Crystal record: Ta4V2C3 (P3m1)

This crystal was modelled from Ta4Nb2C3 (P3m1; itself made from Ta2C by substitution) by replacing Nb by V.

How was it computed?
We optimised the atoms and lattice with plane-wave r2SCAN in our DFT code, keeping the symmetry. For comparison we relaxed it with PBEsol (our DFT code).

Computing times, on virtual CPUs of a shared AMD EPYC server
Method | k-points | One run
r2SCAN (our DFT code) | 13×13×2 | 56 s on 1 CPU
PBEsol (our DFT code) | 13×13×2 | 34 s on 1 CPU
r2SCAN-L (VASP) | 13×13×2 | not given
r2SCAN+SOC (our DFT code) | 13×13×2 | 2.2 min on 1 CPU
HSE06 (our DFT code) | 12×12×2 | 72 s on 4 CPUs
HSE12s+SOC (our DFT code) | 12×12×2 | 3.7 min on 16 CPUs
One run is the wall time to compute the 9-atom cell from scratch, at fixed geometry with those k-points, plus any analysis of its bands, orbitals and charges, which differs between methods.

The formation energy's elemental references include diamond-cubic C. The resistivity is only the part that phonons cause in a perfect, ordered crystal, by the Boltzmann equation with harmonic phonons and no thermal expansion. In tests, half of 74 compounds measured 1.1 to 2 times r2SCAN's value, or 1.2 to 2.1 times PBEsol's, in part from their defects. A quarter measured more, carbides often several times as much, and a few about a third less than was computed. Spin-orbit coupling is left out, and can matter with Ta: in tests with Ta, W, Re, Ir and Pt, leaving it out put the resistivity 4 to 36% low. The mean over directions is the inverse of the mean conductivity, and is near a polycrystal's value.

Where are the atoms?
The crystal is trigonal (P3m1). Its primitive cell in JSON:
{"lattice_angstrom": [[3.0493, 0.0, 0.0], [-1.5247, 2.6408, 0.0], [0.0, 0.0, 14.3796]], "species": ["C", "C", "C", "V", "V", "Ta", "Ta", "Ta", "Ta"], "fractional": [[0.3333, 0.6667, 0.0045], [0.3333, 0.6667, 0.33], [0.3333, 0.6667, 0.656], [0.0, 0.0, 0.2551], [0.0, 0.0, 0.5811], [0.6667, 0.3333, 0.0928], [0.6667, 0.3333, 0.4191], [0.6667, 0.3333, 0.7454], [0.0, 0.0, 0.9161]]}

What does the calculation predict?
Formation energy (eV/atom): r2SCAN gives −0.640, PBEsol gives −0.577
Volume per atom (Å³): r2SCAN gives 12.87, PBEsol gives 12.67
Resistivity from phonons at 300 K (mean over directions), in μΩ cm: r2SCAN gives 24.8, PBEsol gives 27.9
Bulk modulus (GPa): PBEsol gives 255

It has no band gap in r2SCAN, and the states at the Fermi level are mainly V d and Ta d. It has none in HSE06 or HSE12s+SOC either.

What is known of its stability?
At 0 K, r2SCAN finds no imaginary vibration in a supercell of 450 atoms.